Relaxed structures from a DFT study of B on O's site in In2O3 (Ia-3)

They can include metastable forms and reference structures, such as a clean host or a free molecule. Learned potentials proposed many of the starting structures, and made any amorphous part.

A periodic cell (BIn32O47, charge +5), relaxed in HSE06:
80
Lattice="0 0 -10.1568 0 10.1568 0 10.1568 0 0" pbc="T T T"
In 5.11 0.005 -10.116
In 7.585 2.225 -10.137
In 5.069 5.12 -10.143
In 10.136 5.146 -10.11
In 7.602 7.294 -10.14
In 2.55 7.942 -10.079
O 3.612 1.369 -9.246
O 6.487 3.76 -9.181
O 8.73 8.831 -9.182
O 1.4 6.475 -9.134
O 9.173 1.44 -8.813
O 0.952 3.685 -8.83
O 6.064 6.5 -8.84
O 6.401 0.994 -8.733
O 3.714 4.137 -8.72
O 8.804 6.068 -8.699
O 4.084 8.748 -8.702
O 1.304 9.28 -8.708
In 5.092 2.598 -8.013
In 10.12 7.615 -7.942
In 2.888 0.054 -7.726
In 7.897 10.13 -7.677
In 2.189 5.126 -7.648
In 7.259 5.089 -7.63
In 9.976 2.719 -7.364
In 5.137 7.558 -7.338
O 4.141 1.404 -6.515
O 3.743 6.138 -6.506
O 6.329 9.158 -6.524
O 6.017 3.664 -6.4
O 8.765 4.164 -6.443
O 0.959 6.479 -6.382
O 9.047 8.679 -6.435
O 8.76 1.374 -6.086
O 1.369 3.662 -6.11
O 6.491 6.416 -6.061
O 1.59 0.627 -5.885
O 3.307 9.054 -5.756
In 2.782 2.433 -5.305
In 5.181 0.046 -5.127
In 7.599 2.907 -5.077
In 5.122 5.118 -5.069
In 2.533 7.146 -5.061
In 9.884 10.058 -5.149
In 10.132 5.093 -5.041
In 7.546 7.894 -5.038
B 2.414 9.911 -4.976
O 1.497 9.091 -4.163
O 3.185 0.646 -4.056
O 6.385 1.41 -4.074
O 8.726 6.413 -4.059
O 3.743 3.7 -4.037
O 9.296 3.54 -3.752
O 6.513 4.176 -3.666
O 4.101 6.481 -3.724
O 6.031 8.783 -3.739
O 1.319 6.149 -3.615
O 8.82 9.177 -3.609
In 5.251 2.753 -2.76
In 10.087 7.594 -2.793
In 7.239 0.014 -2.495
In 2.866 5.14 -2.474
In 7.956 5.134 -2.485
In 2.251 10.081 -2.291
In 5.098 7.614 -2.18
In 10.056 2.679 -2.037
O 8.803 1.013 -1.428
O 1.322 4.175 -1.385
O 6.399 6.074 -1.419
O 6.034 1.45 -1.333
O 4.093 3.716 -1.324
O 9.159 6.521 -1.288
O 0.968 8.718 -1.323
O 3.789 9.185 -1.334
O 1.38 1.417 -1.165
O 6.499 8.839 -0.958
O 8.673 3.807 -0.92
O 3.648 6.464 -0.945
In 10.097 0.005 -0.007
In 2.531 2.942 -0.01

A periodic cell (BIn32O47, charge +4, net moment 1 μB), relaxed in HSE06:
80
Lattice="0 0 -10.1568 0 10.1568 0 10.1568 0 0" pbc="T T T"
In 7.593 2.218 -10.152
In 7.603 7.29 -10.152
In 5.105 0.003 -10.129
In 10.136 5.131 -10.131
In 2.542 7.941 -10.1
O 3.623 1.368 -9.253
O 6.491 3.758 -9.198
O 8.726 8.825 -9.183
O 1.398 6.469 -9.149
O 9.175 1.436 -8.819
O 0.953 3.686 -8.841
O 6.059 6.5 -8.85
O 6.405 0.991 -8.744
O 3.717 4.136 -8.735
O 8.804 6.067 -8.714
O 4.084 8.746 -8.721
O 1.306 9.266 -8.724
In 5.093 2.593 -8.022
In 10.122 7.621 -7.943
In 2.885 0.055 -7.741
In 2.188 5.121 -7.661
In 7.907 10.136 -7.675
In 7.256 5.092 -7.644
In 9.975 2.718 -7.374
In 5.131 7.563 -7.345
O 4.142 1.414 -6.522
O 8.762 4.17 -6.466
O 3.74 6.133 -6.519
O 6.334 9.158 -6.536
O 6.018 3.671 -6.417
O 0.955 6.472 -6.398
O 9.072 8.709 -6.421
O 8.746 1.387 -6.1
O 1.365 3.659 -6.122
O 6.489 6.421 -6.072
O 1.603 0.596 -5.912
O 3.322 9.031 -5.796
In 2.753 2.409 -5.292
In 5.181 0.05 -5.139
In 7.592 2.914 -5.089
In 5.114 5.116 -5.084
In 10.127 5.09 -5.057
In 2.526 7.139 -5.07
In 7.556 7.902 -5.051
In 9.882 10.109 -5.102
B 2.425 9.876 -5.009
O 1.524 9.052 -4.19
O 3.214 0.613 -4.083
O 6.394 1.408 -4.082
O 8.723 6.411 -4.076
O 3.738 3.692 -4.049
O 9.26 3.575 -3.763
O 6.027 8.779 -3.75
O 6.495 4.177 -3.678
O 4.097 6.474 -3.736
O 1.315 6.134 -3.624
O 8.811 9.156 -3.601
In 5.244 2.743 -2.775
In 10.086 7.582 -2.805
In 7.236 0.006 -2.502
In 2.863 5.125 -2.488
In 7.96 5.118 -2.501
In 2.23 10.095 -2.316
In 5.089 7.613 -2.194
In 10.074 2.638 -2.098
O 8.796 0.996 -1.43
O 1.322 4.159 -1.403
O 6.401 6.067 -1.432
O 3.776 9.189 -1.354
O 6.029 1.444 -1.345
O 4.095 3.709 -1.332
O 9.155 6.51 -1.298
O 0.965 8.708 -1.341
O 1.378 1.399 -1.114
O 3.647 6.459 -0.96
O 6.49 8.831 -0.965
O 8.694 3.781 -0.948
In 10.1 0 -0.012
In 2.527 2.933 -0.018
In 5.069 5.116 -0.001

A periodic cell (BIn32O47, charge +3), relaxed in HSE06:
80
Lattice="0 0 -10.1568 0 10.1568 0 10.1568 0 0" pbc="T T T"
In 7.613 2.222 -10.155
In 5.07 5.123 -10.154
In 10.098 10.153 -10.152
In 5.101 0.006 -10.119
In 10.137 5.112 -10.147
In 7.608 7.292 -10.146
In 2.529 7.952 -10.109
O 3.644 1.379 -9.232
O 6.501 3.768 -9.203
O 1.39 6.47 -9.152
O 8.719 8.824 -9.154
O 9.185 1.442 -8.804
O 0.955 3.694 -8.828
O 6.049 6.518 -8.838
O 6.42 0.997 -8.735
O 3.722 4.143 -8.732
O 8.81 6.078 -8.711
O 4.085 8.752 -8.723
O 1.312 9.256 -8.721
In 5.101 2.597 -8.014
In 10.126 7.65 -7.908
In 2.88 0.066 -7.734
In 2.187 5.124 -7.661
In 7.939 0.004 -7.637
In 7.25 5.114 -7.643
In 9.97 2.73 -7.365
In 5.119 7.585 -7.322
O 4.142 1.439 -6.505
O 8.757 4.197 -6.476
O 3.738 6.124 -6.512
O 6.356 9.171 -6.531
O 6.019 3.692 -6.419
O 0.956 6.472 -6.397
O 9.134 8.795 -6.359
O 8.726 1.43 -6.096
O 1.361 3.666 -6.115
O 6.49 6.446 -6.06
O 1.633 0.553 -5.935
O 3.371 9.002 -5.824
In 2.701 2.378 -5.24
In 5.189 0.065 -5.142
In 7.585 2.942 -5.082
In 5.11 5.123 -5.078
In 10.12 5.099 -5.056
In 2.521 7.137 -5.06
In 7.59 7.937 -5.053
B 2.456 9.836 -5.02
In 9.901 0.103 -4.944
O 1.572 8.99 -4.198
O 3.249 0.574 -4.095
O 6.406 1.416 -4.072
O 8.722 6.423 -4.079
O 3.73 3.687 -4.043
O 9.209 3.637 -3.764
O 6.47 4.193 -3.669
O 4.091 6.47 -3.727
O 6.02 8.786 -3.748
O 1.312 6.112 -3.619
O 8.788 9.134 -3.564
In 5.238 2.739 -2.77
In 10.091 7.582 -2.81
In 7.228 0.003 -2.489
In 2.856 5.111 -2.483
In 7.972 5.106 -2.498
In 2.189 10.136 -2.328
In 10.111 2.553 -2.2
In 5.073 7.627 -2.196
O 8.781 0.971 -1.406
O 1.322 4.129 -1.416
O 6.403 6.072 -1.429
O 3.752 9.212 -1.36
O 6.019 1.444 -1.335
O 4.097 3.705 -1.319
O 9.157 6.508 -1.296
O 0.955 8.707 -1.342
O 1.378 1.377 -1.001
O 8.732 3.744 -0.978
O 3.644 6.462 -0.958
O 6.475 8.822 -0.951
In 2.52 2.929 -0.005

A periodic cell (BIn32O47, charge +2, net moment 1 μB), relaxed in HSE06:
80
Lattice="0 0 -10.1568 0 10.1568 0 10.1568 0 0" pbc="T T T"
In 5.101 0.005 -10.115
In 7.613 7.292 -10.147
In 2.524 7.952 -10.114
In 10.098 10.15 -10.143
O 3.649 1.38 -9.226
O 6.511 3.77 -9.209
O 1.382 6.468 -9.16
O 8.717 8.824 -9.14
O 9.192 1.442 -8.798
O 0.958 3.695 -8.827
O 6.049 6.52 -8.844
O 6.432 0.997 -8.73
O 3.724 4.141 -8.734
O 8.816 6.076 -8.718
O 4.082 8.752 -8.728
O 1.313 9.25 -8.718
In 5.107 2.595 -8.018
In 10.121 7.662 -7.889
In 2.878 0.066 -7.732
In 2.188 5.126 -7.668
In 7.959 0.015 -7.609
In 7.253 5.121 -7.648
In 9.973 2.73 -7.361
In 5.124 7.59 -7.324
O 4.154 1.437 -6.504
O 8.759 4.207 -6.486
O 3.738 6.128 -6.517
O 6.362 9.174 -6.534
O 6.017 3.699 -6.425
O 0.957 6.469 -6.4
O 9.169 8.843 -6.321
O 8.72 1.451 -6.091
O 1.358 3.666 -6.111
O 6.499 6.453 -6.059
O 1.643 0.548 -5.939
O 3.37 8.996 -5.837
In 2.699 2.368 -5.247
In 5.193 0.066 -5.143
In 7.576 2.955 -5.088
In 5.106 5.129 -5.083
In 10.114 5.103 -5.059
In 2.518 7.135 -5.06
In 7.613 7.958 -5.062
B 2.456 9.826 -5.027
In 9.913 0.23 -4.809
O 1.588 8.972 -4.199
O 3.255 0.56 -4.101
O 6.412 1.416 -4.068
O 8.719 6.427 -4.084
O 3.721 3.68 -4.047
O 9.177 3.672 -3.772
O 6.011 8.786 -3.752
O 6.455 4.197 -3.67
O 4.084 6.466 -3.728
O 1.305 6.111 -3.62
O 8.768 9.117 -3.543
In 5.232 2.734 -2.771
In 10.089 7.585 -2.817
In 2.847 5.101 -2.487
In 7.973 5.097 -2.502
In 7.22 10.153 -2.482
In 10.125 2.48 -2.283
In 2.17 10.149 -2.335
In 5.066 7.627 -2.199
O 8.766 0.949 -1.384
O 1.315 4.095 -1.443
O 6.405 6.07 -1.432
O 3.742 9.219 -1.367
O 6.014 1.442 -1.332
O 4.093 3.702 -1.319
O 9.159 6.502 -1.3
O 0.948 8.707 -1.344
O 1.382 1.356 -0.959
O 8.748 3.716 -1.006
O 3.638 6.459 -0.964
O 6.467 8.816 -0.948
In 7.624 2.219 -0.001
In 2.514 2.922 -0.009
In 5.069 5.122 0
In 10.137 5.092 -0.008

A periodic cell (BIn32O47, charge -3), relaxed in HSE06:
80
Lattice="0 0 -10.1568 0 10.1568 0 10.1568 0 0" pbc="T T T"
In 2.523 2.895 -10.121
In 0.001 10.137 -10.132
O 3.72 1.365 -9.17
O 6.505 3.741 -9.198
O 1.417 6.413 -9.187
O 8.71 8.797 -9.161
O 9.148 1.429 -8.83
O 0.937 3.699 -8.825
O 8.801 6.067 -8.751
O 6.043 6.5 -8.823
O 4.113 8.736 -8.834
O 6.401 0.96 -8.734
O 3.747 4.121 -8.732
O 1.35 9.103 -8.733
In 5.089 2.535 -7.948
In 10.153 7.63 -7.939
In 2.88 0.012 -7.647
In 7.956 0.019 -7.625
In 2.183 5.095 -7.646
In 7.278 5.081 -7.63
In 0.005 2.534 -7.31
In 5.076 7.638 -7.282
O 1.289 0.96 -6.774
O 8.828 4.132 -6.554
O 3.749 6.06 -6.527
O 6.421 9.181 -6.506
O 4.105 1.453 -6.402
O 6.063 3.677 -6.436
O 0.96 6.503 -6.439
O 9.179 8.769 -6.407
O 8.643 1.387 -6.164
O 1.452 3.794 -6.145
O 6.506 6.431 -6.07
O 3.673 8.821 -6.079
In 5.104 0.013 -5.078
In 2.511 2.217 -5.051
In 7.653 2.894 -5.09
In 0.024 5.042 -5.095
In 5.096 5.093 -5.084
In 2.548 7.242 -5.102
In 7.63 7.969 -5.071
In 10.152 0.056 -5.047
O 1.394 8.63 -4.164
O 6.616 1.339 -4.112
O 3.73 3.769 -4.138
O 8.75 6.431 -4.148
O 9.079 3.782 -3.782
B 0.99 1.462 -3.713
O 6.397 4.126 -3.652
O 1.351 5.945 -3.666
O 4.11 6.502 -3.743
O 6.043 8.704 -3.743
O 4 0.895 -3.568
O 8.754 9.095 -3.613
In 5.113 2.53 -2.901
In 0.023 7.6 -2.912
In 2.885 5.019 -2.56
In 7.95 5.109 -2.572
In 2.182 0.05 -2.536
In 7.291 10.15 -2.54
In 10.144 2.55 -2.197
In 5.046 7.633 -2.207
O 6.412 6.055 -1.428
O 9.157 6.494 -1.357
O 3.702 9.17 -1.408
O 8.744 0.892 -1.319
O 6.053 1.429 -1.331
O 4.124 3.643 -1.342
O 1.379 4.175 -1.338
O 0.94 8.651 -1.302
O 8.737 3.724 -0.992
O 3.663 6.408 -0.98
O 6.466 8.804 -0.967
O 1.431 1.314 -0.66
In 5.059 0.016 -0.026
In 7.621 2.176 0
In 5.074 5.07 -0.018
In 10.149 5.09 -0.01
In 7.611 7.283 -0.017
In 2.516 7.946 -0.019

A periodic cell (BIn32O47, charge +1), relaxed in HSE06:
80
Lattice="0 0 -10.1568 0 10.1568 0 10.1568 0 0" pbc="T T T"
In 7.61 2.193 -10.129
In 0.004 5.119 -10.111
In 5.084 5.085 -10.118
In 7.625 7.269 -10.111
In 2.542 7.939 -10.106
In 5.09 10.146 -10.122
O 3.628 1.344 -9.23
O 6.51 3.741 -9.161
O 1.416 6.431 -9.132
O 8.747 8.821 -9.143
O 9.191 1.426 -8.891
O 0.955 3.645 -8.87
O 6.043 6.507 -8.782
O 4.127 8.725 -8.795
O 6.398 0.973 -8.723
O 3.727 4.106 -8.724
O 8.815 6.07 -8.692
O 1.361 9.194 -8.746
In 5.089 2.564 -7.968
In 10.151 7.662 -7.892
In 2.952 10.148 -7.666
In 2.203 5.11 -7.613
In 7.254 5.099 -7.605
In 7.91 10.134 -7.618
In 10.015 2.654 -7.365
In 5.061 7.626 -7.243
O 1.168 0.887 -6.83
O 4.154 1.425 -6.451
O 8.781 4.167 -6.466
O 3.733 6.078 -6.465
O 6.377 9.168 -6.463
O 6.011 3.691 -6.395
O 0.972 6.561 -6.378
O 9.074 8.716 -6.33
O 8.568 1.419 -6.202
O 1.396 3.782 -6.147
O 6.489 6.415 -6.035
O 3.615 8.865 -6.031
B 1.232 1.088 -5.525
In 7.587 2.896 -5.083
In 0.03 5.073 -5.078
In 5.077 0.002 -5.045
In 2.823 2.409 -5.035
In 5.117 5.145 -5.041
In 2.538 7.305 -5.048
In 7.546 7.879 -5.017
In 9.719 10.11 -4.821
O 6.537 1.327 -4.066
O 8.752 6.349 -4.078
O 3.785 3.835 -4.023
O 1.451 8.799 -3.98
O 9.288 3.541 -3.745
O 4.114 6.531 -3.698
O 6.003 8.73 -3.701
O 6.486 4.107 -3.632
O 1.364 6.019 -3.64
O 3.827 0.993 -3.52
O 8.682 8.989 -3.471
In 5.162 2.563 -2.8
In 0.05 7.547 -2.82
In 2.902 5.122 -2.483
In 7.977 5.088 -2.509
In 2.328 10.038 -2.522
In 7.209 10.137 -2.466
In 10.091 2.616 -2.087
In 5.098 7.595 -2.145
O 8.832 0.968 -1.455
O 1.344 4.136 -1.398
O 6.433 6.045 -1.385
O 3.778 9.138 -1.352
O 6.073 1.422 -1.283
O 4.125 3.671 -1.314
O 9.193 6.49 -1.3
O 0.997 8.713 -1.291
O 1.433 1.363 -1.245
O 8.708 3.764 -0.934
O 3.661 6.413 -0.921
O 6.506 8.804 -0.914
In 2.542 2.891 -0.027
In 0.002 10.135 -0.022

A periodic cell (BIn32O47, charge +5), relaxed in DD-RSH-CAM:
80
Lattice="0 0 -10.1568 0 10.1568 0 10.1568 0 0" pbc="T T T"
In 5.106 0.013 -10.124
In 7.581 2.225 -10.137
In 5.071 5.12 -10.14
In 10.136 5.15 -10.112
In 7.601 7.294 -10.141
In 2.548 7.944 -10.076
O 3.617 1.374 -9.243
O 6.479 3.753 -9.175
O 8.732 8.828 -9.181
O 1.393 6.482 -9.131
O 9.163 1.439 -8.81
O 0.948 3.698 -8.827
O 6.071 6.492 -8.835
O 6.401 0.992 -8.742
O 3.709 4.134 -8.726
O 8.802 6.071 -8.705
O 4.085 8.75 -8.697
O 1.313 9.281 -8.719
In 5.092 2.597 -8.011
In 10.118 7.611 -7.944
In 2.897 0.047 -7.726
In 7.893 10.13 -7.68
In 2.187 5.125 -7.65
In 7.261 5.087 -7.629
In 9.971 2.725 -7.369
In 5.143 7.555 -7.341
O 4.141 1.399 -6.519
O 3.743 6.143 -6.504
O 6.326 9.157 -6.517
O 6.025 3.671 -6.405
O 8.765 4.16 -6.438
O 0.962 6.465 -6.382
O 9.042 8.678 -6.444
O 8.767 1.375 -6.086
O 1.371 3.65 -6.115
O 6.489 6.419 -6.062
O 1.601 0.611 -5.88
O 3.303 9.055 -5.744
In 2.785 2.422 -5.309
In 9.887 10.047 -5.167
In 5.178 0.042 -5.121
In 7.602 2.908 -5.074
In 5.126 5.116 -5.071
In 2.537 7.141 -5.063
In 10.13 5.092 -5.038
In 7.545 7.894 -5.038
B 2.411 9.905 -4.974
O 1.496 9.097 -4.168
O 3.174 0.635 -4.064
O 6.378 1.413 -4.077
O 8.729 6.417 -4.053
O 3.758 3.689 -4.049
O 9.294 3.556 -3.739
O 6.519 4.174 -3.668
O 4.101 6.469 -3.72
O 6.038 8.785 -3.733
O 1.325 6.155 -3.619
O 8.819 9.175 -3.623
In 5.259 2.762 -2.76
In 10.082 7.593 -2.793
In 7.241 0.014 -2.494
In 2.871 5.147 -2.468
In 7.954 5.137 -2.482
In 2.244 10.073 -2.294
In 5.097 7.615 -2.176
In 10.05 2.688 -2.02
O 8.797 1.015 -1.414
O 1.33 4.177 -1.374
O 6.401 6.08 -1.412
O 6.039 1.452 -1.34
O 4.096 3.731 -1.33
O 9.154 6.519 -1.292
O 0.963 8.724 -1.328
O 3.779 9.185 -1.325
O 1.376 1.42 -1.177
O 6.491 8.84 -0.96
O 8.673 3.808 -0.919
O 3.655 6.472 -0.943
In 10.093 0.004 -0.001
In 2.534 2.947 -0.009

A periodic cell (BIn32O47, charge +4, net moment 1 μB), relaxed in DD-RSH-CAM:
80
Lattice="0 0 -10.1568 0 10.1568 0 10.1568 0 0" pbc="T T T"
In 5.069 5.118 -10.154
In 7.601 7.295 -10.152
In 5.102 0.01 -10.137
In 7.586 2.219 -10.148
In 10.136 5.141 -10.13
In 2.542 7.94 -10.101
O 3.628 1.371 -9.244
O 6.481 3.753 -9.191
O 8.732 8.826 -9.183
O 1.396 6.474 -9.145
O 6.403 0.992 -8.753
O 9.167 1.437 -8.816
O 0.948 3.699 -8.84
O 6.066 6.493 -8.845
O 3.712 4.134 -8.74
O 8.799 6.071 -8.721
O 4.09 8.746 -8.72
O 1.317 9.263 -8.733
In 5.091 2.593 -8.017
In 10.121 7.618 -7.949
In 2.899 0.043 -7.74
In 2.187 5.119 -7.662
In 7.901 10.139 -7.68
In 7.256 5.092 -7.643
In 9.969 2.727 -7.379
In 5.138 7.559 -7.349
O 4.142 1.407 -6.522
O 8.761 4.167 -6.459
O 3.739 6.138 -6.516
O 6.331 9.157 -6.527
O 6.026 3.678 -6.419
O 0.958 6.461 -6.401
O 9.06 8.707 -6.438
O 8.757 1.387 -6.101
O 1.367 3.648 -6.124
O 6.484 6.424 -6.072
O 1.613 0.582 -5.913
O 3.323 9.026 -5.79
In 2.757 2.396 -5.295
In 5.18 0.045 -5.132
In 7.595 2.913 -5.086
In 5.116 5.113 -5.086
In 10.128 5.089 -5.053
In 2.528 7.131 -5.071
In 7.554 7.903 -5.053
In 9.888 10.087 -5.132
B 2.427 9.869 -5.008
O 1.525 9.047 -4.196
O 3.207 0.599 -4.086
O 6.385 1.412 -4.082
O 3.747 3.681 -4.059
O 8.727 6.417 -4.075
O 9.25 3.593 -3.745
O 6.498 4.177 -3.681
O 4.097 6.463 -3.731
O 6.035 8.783 -3.743
O 1.319 6.138 -3.628
O 8.812 9.159 -3.622
In 5.251 2.753 -2.774
In 10.08 7.582 -2.806
In 7.241 0.008 -2.502
In 2.865 5.125 -2.487
In 7.956 5.126 -2.502
In 2.225 10.085 -2.316
In 5.089 7.613 -2.19
In 10.064 2.654 -2.076
O 8.791 1.004 -1.415
O 6.035 1.446 -1.352
O 1.327 4.162 -1.389
O 6.404 6.072 -1.423
O 4.097 3.72 -1.336
O 9.149 6.508 -1.303
O 0.961 8.713 -1.346
O 3.766 9.187 -1.345
O 1.375 1.4 -1.123
O 3.652 6.462 -0.961
O 6.483 8.833 -0.969
O 8.69 3.788 -0.942
In 10.102 0.004 -0.008
In 2.53 2.935 -0.016

A periodic cell (BIn32O47, charge +3), relaxed in DD-RSH-CAM:
80
Lattice="0 0 -10.1568 0 10.1568 0 10.1568 0 0" pbc="T T T"
In 5.07 5.124 -10.15
In 5.094 0.019 -10.132
In 10.106 0.009 -10.143
In 7.605 2.221 -10.15
In 10.137 5.123 -10.144
In 7.606 7.3 -10.145
In 2.53 7.952 -10.109
O 3.644 1.38 -9.223
O 6.489 3.761 -9.191
O 8.73 8.83 -9.157
O 1.391 6.477 -9.145
O 9.174 1.446 -8.797
O 0.948 3.712 -8.828
O 6.059 6.505 -8.834
O 6.414 0.998 -8.746
O 3.715 4.141 -8.738
O 8.802 6.08 -8.721
O 4.092 8.751 -8.721
O 1.323 9.253 -8.727
In 5.096 2.597 -8.006
In 10.122 7.641 -7.92
In 2.902 0.05 -7.731
In 2.184 5.122 -7.66
In 7.925 0.005 -7.646
In 7.253 5.112 -7.64
In 9.965 2.743 -7.37
In 5.132 7.579 -7.33
O 4.144 1.433 -6.503
O 8.758 4.193 -6.47
O 3.738 6.135 -6.511
O 6.346 9.172 -6.52
O 6.03 3.701 -6.42
O 0.957 6.46 -6.4
O 9.108 8.781 -6.383
O 8.735 1.426 -6.099
O 1.364 3.648 -6.12
O 6.485 6.447 -6.061
O 1.648 0.536 -5.936
O 3.371 8.998 -5.815
In 2.708 2.365 -5.244
In 5.187 0.059 -5.127
In 7.589 2.939 -5.079
In 5.11 5.12 -5.081
In 10.121 5.098 -5.052
In 2.525 7.127 -5.06
In 7.582 7.934 -5.051
In 9.903 0.061 -5
B 2.458 9.828 -5.021
O 1.578 8.985 -4.21
O 3.241 0.555 -4.1
O 6.393 1.422 -4.072
O 3.742 3.673 -4.053
O 8.728 6.431 -4.077
O 9.2 3.657 -3.75
O 6.475 4.192 -3.672
O 4.093 6.457 -3.722
O 6.031 8.789 -3.734
O 1.315 6.122 -3.621
O 8.794 9.14 -3.587
In 5.245 2.754 -2.771
In 10.081 7.581 -2.806
In 7.238 0.005 -2.485
In 2.861 5.112 -2.482
In 7.966 5.116 -2.501
In 2.18 10.124 -2.33
In 10.099 2.579 -2.171
In 5.076 7.625 -2.187
O 8.776 0.98 -1.384
O 1.332 4.142 -1.395
O 6.408 6.076 -1.416
O 3.74 9.21 -1.352
O 6.027 1.449 -1.346
O 4.101 3.722 -1.324
O 9.149 6.504 -1.299
O 0.953 8.711 -1.347
O 1.377 1.381 -1.013
O 8.725 3.753 -0.972
O 3.651 6.468 -0.958
O 6.467 8.829 -0.953
In 2.522 2.93 -0.003

A periodic cell (BIn32O47, charge +2, net moment 1 μB), relaxed in DD-RSH-CAM:
80
Lattice="0 0 -10.1568 0 10.1568 0 10.1568 0 0" pbc="T T T"
In 7.616 2.219 -10.153
In 5.07 5.122 -10.154
In 5.094 0.015 -10.126
In 10.107 0.006 -10.136
In 7.612 7.297 -10.145
In 2.526 7.95 -10.111
O 3.648 1.379 -9.216
O 6.498 3.763 -9.197
O 1.382 6.475 -9.153
O 8.731 8.828 -9.147
O 9.184 1.446 -8.794
O 0.951 3.712 -8.83
O 6.058 6.508 -8.839
O 6.426 0.998 -8.743
O 3.717 4.138 -8.739
O 8.807 6.078 -8.728
O 4.091 8.752 -8.723
O 1.324 9.248 -8.725
In 5.104 2.593 -8.012
In 10.117 7.654 -7.901
In 2.898 0.049 -7.727
In 2.185 5.126 -7.669
In 7.946 0.013 -7.622
In 7.254 5.119 -7.645
In 9.964 2.746 -7.369
In 5.136 7.585 -7.328
O 4.156 1.431 -6.501
O 8.758 4.205 -6.479
O 3.738 6.137 -6.513
O 6.352 9.176 -6.52
O 6.026 3.706 -6.425
O 0.958 6.46 -6.402
O 9.139 8.829 -6.347
O 8.722 1.452 -6.102
O 1.358 3.648 -6.118
O 6.493 6.452 -6.061
O 1.659 0.535 -5.938
O 3.372 8.995 -5.824
In 2.706 2.359 -5.252
In 5.191 0.061 -5.127
In 7.579 2.953 -5.086
In 5.107 5.126 -5.085
In 10.115 5.104 -5.057
In 2.521 7.128 -5.06
In 7.605 7.952 -5.061
B 2.46 9.822 -5.024
In 9.908 0.193 -4.866
O 1.597 8.969 -4.205
O 3.246 0.549 -4.103
O 6.4 1.423 -4.068
O 3.732 3.666 -4.054
O 8.727 6.435 -4.082
O 9.17 3.689 -3.763
O 6.459 4.196 -3.673
O 4.085 6.454 -3.723
O 6.021 8.789 -3.737
O 1.309 6.12 -3.623
O 8.773 9.122 -3.564
In 5.24 2.748 -2.77
In 10.079 7.582 -2.812
In 2.852 5.102 -2.485
In 7.969 5.107 -2.506
In 7.228 10.153 -2.477
In 10.111 2.509 -2.255
In 2.168 10.133 -2.336
In 5.071 7.622 -2.19
O 8.762 0.958 -1.365
O 1.325 4.11 -1.42
O 6.409 6.072 -1.42
O 3.733 9.212 -1.357
O 6.022 1.444 -1.341
O 4.097 3.717 -1.323
O 9.151 6.497 -1.304
O 0.949 8.709 -1.349
O 1.384 1.359 -0.978
O 8.742 3.724 -1.002
O 3.646 6.465 -0.964
O 6.462 8.821 -0.948
In 2.516 2.921 -0.008
In 10.135 5.104 -0.006

A periodic cell (BIn32O47, charge -3), relaxed in DD-RSH-CAM:
80
Lattice="0 0 -10.1568 0 10.1568 0 10.1568 0 0" pbc="T T T"
In 7.619 2.171 -10.154
In 2.522 2.895 -10.12
In 0.001 10.139 -10.131
O 3.727 1.365 -9.171
O 6.497 3.736 -9.196
O 1.413 6.417 -9.183
O 8.717 8.793 -9.161
O 9.144 1.422 -8.826
O 0.938 3.704 -8.822
O 8.797 6.067 -8.756
O 6.045 6.494 -8.817
O 4.113 8.74 -8.828
O 6.406 0.962 -8.739
O 3.741 4.118 -8.738
O 1.352 9.101 -8.74
In 5.09 2.534 -7.952
In 10.154 7.63 -7.944
In 2.883 0.01 -7.651
In 7.955 0.018 -7.626
In 2.18 5.096 -7.645
In 7.276 5.079 -7.629
In 0.004 2.534 -7.313
In 5.075 7.636 -7.278
O 1.298 0.968 -6.781
O 8.822 4.13 -6.549
O 3.744 6.061 -6.519
O 6.424 9.177 -6.5
O 4.11 1.444 -6.412
O 6.062 3.682 -6.44
O 0.962 6.501 -6.444
O 9.172 8.767 -6.416
O 8.645 1.388 -6.171
O 1.442 3.797 -6.155
O 6.498 6.433 -6.07
O 3.679 8.816 -6.081
In 5.106 0.012 -5.076
In 10.151 0.042 -5.062
In 2.525 2.23 -5.066
In 7.655 2.891 -5.09
In 0.02 5.044 -5.096
In 5.096 5.093 -5.081
In 2.546 7.239 -5.101
In 7.627 7.969 -5.069
O 1.387 8.617 -4.164
O 6.612 1.343 -4.107
O 3.741 3.771 -4.134
O 8.753 6.438 -4.144
O 9.069 3.796 -3.784
B 0.989 1.472 -3.718
O 6.401 4.123 -3.659
O 1.354 5.944 -3.673
O 4.108 6.498 -3.737
O 6.044 8.711 -3.736
O 4.002 0.905 -3.582
O 8.748 9.092 -3.621
In 5.114 2.53 -2.9
In 0.019 7.601 -2.911
In 2.884 5.019 -2.559
In 7.948 5.11 -2.573
In 2.191 0.044 -2.53
In 7.294 10.15 -2.539
In 10.137 2.561 -2.185
In 5.049 7.63 -2.203
O 6.417 6.055 -1.419
O 9.155 6.487 -1.359
O 3.706 9.164 -1.399
O 8.736 0.892 -1.308
O 6.054 1.42 -1.334
O 4.123 3.652 -1.345
O 1.383 4.18 -1.326
O 0.948 8.654 -1.305
O 8.739 3.723 -0.988
O 3.671 6.413 -0.98
O 6.464 8.798 -0.968
O 1.421 1.322 -0.655
In 5.064 0.012 -0.023
In 5.073 5.07 -0.017
In 10.15 5.092 -0.007
In 7.612 7.28 -0.015
In 2.518 7.946 -0.018
